Relaxed structures: NbMoCo2Si2

In NbMoCo2Si2, a fraction x of the Nb atoms was replaced by Hf. Every composition used one cell of 12 atoms with 2 of these sites, and the atoms and the lattice relaxed.

NbMoCo2Si2 (Pmn21), relaxed in LDA (SIESTA):
{"group": "Pmn2_1", "cell": {"a": 3.566, "b": 6.066, "c": 6.89}, "sites": [["Co", "2a", 0, 0.3986, 0.9397], ["Co", "2a", 0, 0.8898, 0.5619], ["Mo", "2a", 0, 0.7767, 0.1731], ["Nb", "2a", 0, 0.2705, 0.3231], ["Si", "2a", 0, 0.0323, 0.8793], ["Si", "2a", 0, 0.5199, 0.6229]]}

HfNbMo2Co4Si4 (Pm), relaxed in LDA (SIESTA):
{"group": "Pm", "cell": {"a": 6.105, "b": 3.581, "c": 6.919, "beta": 90.33}, "sites": [["Co", "1a", 0.3989, 0, 0.9385], ["Co", "1a", 0.8863, 0, 0.5631], ["Co", "1b", 0.1128, 0.5, 0.0628], ["Co", "1b", 0.6012, 0.5, 0.439], ["Hf", "1a", 0.2683, 0, 0.3188], ["Mo", "1a", 0.7764, 0, 0.1735], ["Mo", "1b", 0.2238, 0.5, 0.678], ["Nb", "1b", 0.7318, 0.5, 0.8202], ["Si", "1a", 0.0322, 0, 0.8804], ["Si", "1a", 0.5194, 0, 0.624], ["Si", "1b", 0.4857, 0.5, 0.1181], ["Si", "1b", 0.9632, 0.5, 0.3836]]}

HfMoCo2Si2 (Pmn21), relaxed in LDA (SIESTA):
{"group": "Pmn2_1", "cell": {"a": 3.589, "b": 6.149, "c": 6.956}, "sites": [["Co", "2a", 0, 0.3995, 0.9376], ["Co", "2a", 0, 0.8849, 0.5642], ["Hf", "2a", 0, 0.2662, 0.3172], ["Mo", "2a", 0, 0.7758, 0.1774], ["Si", "2a", 0, 0.0377, 0.884], ["Si", "2a", 0, 0.5148, 0.6196]]}
